Crystal record: PbSnF2Cl2 (R3m)

This crystal was modelled from BaSnF2Cl2 (R3m; itself made from BaSnF4 by substitution) by replacing Ba by Pb.

GPAW relaxed the cell in PBE, with GPAW's PBE PAW data sets, plane waves to 600 eV, Gaussian smearing of 0.02 eV. That geometry also served for the hybrid HSE06@PBE (GPAW). A copy was also relaxed with the machine-learned potential PET-MAD-S 1.6.

Computing times, on virtual CPUs of a shared server
Method | k-points | One run
PBE (GPAW) | 7×7×7 | 3.1 min on 4 CPUs
LAK (VASP) | 7×7×7 | not given
HSE06@PBE (GPAW) | 4×4×4 | 18 min on 2 CPUs
PET-MAD-S 1.6 | n/a | under 1 s on 1 CPU
One run is the wall time to compute the 6-atom cell from scratch, at fixed geometry with those k-points, plus any analysis of its bands, orbitals and charges, which differs between methods.

A machine-learned potential finds that this structure, once disturbed, distorts and gains at least 7 meV per atom. The HSE06@PBE k-mesh misses a band edge, which was reached by a step of 0.36 eV along the PBE bands. Spin-orbit coupling is left out of the properties listed below, though the crystal holds Pb.

Property | Method and value
Band gap (eV) | PBE gives 3.12, HSE06@PBE gives 4.09
Formation energy (eV/atom) | PBE gives −1.665, PET-MAD-S 1.6 gives −1.815
Volume per atom (Å³) | PBE gives 24.25, PET-MAD-S 1.6 gives 23.52

In PBE the gap is indirect; the valence edge is mainly Sn s, F p and Cl p; the conduction edge is mainly Sn p and Pb p.

At 0 K, PET-MAD-S 1.6 finds it unstable, with imaginary vibration at the zone centre (down to 27i cm⁻¹).

The crystal is trigonal (R3m). Its primitive cell in POSCAR format:
PbSnF2Cl2
1.0
2.0961 3.6306 0
-2.0961 3.6306 0
0 -2.4204 9.5603
F Cl Sn Pb
2 2 1 1
Direct
0.8644 0.8644 0.5932
0.3665 0.3665 0.0994
0.6185 0.6185 0.8555
0.1204 0.1204 0.3612
0.5151 0.5151 0.5453
0.0151 0.0151 0.0453

Sn has 4 Cl at 2.96 to 2.99 and 3 F at 2.46 Å; Pb has 4 Cl at 3.02 to 3.03 and 3 F at 2.47 Å.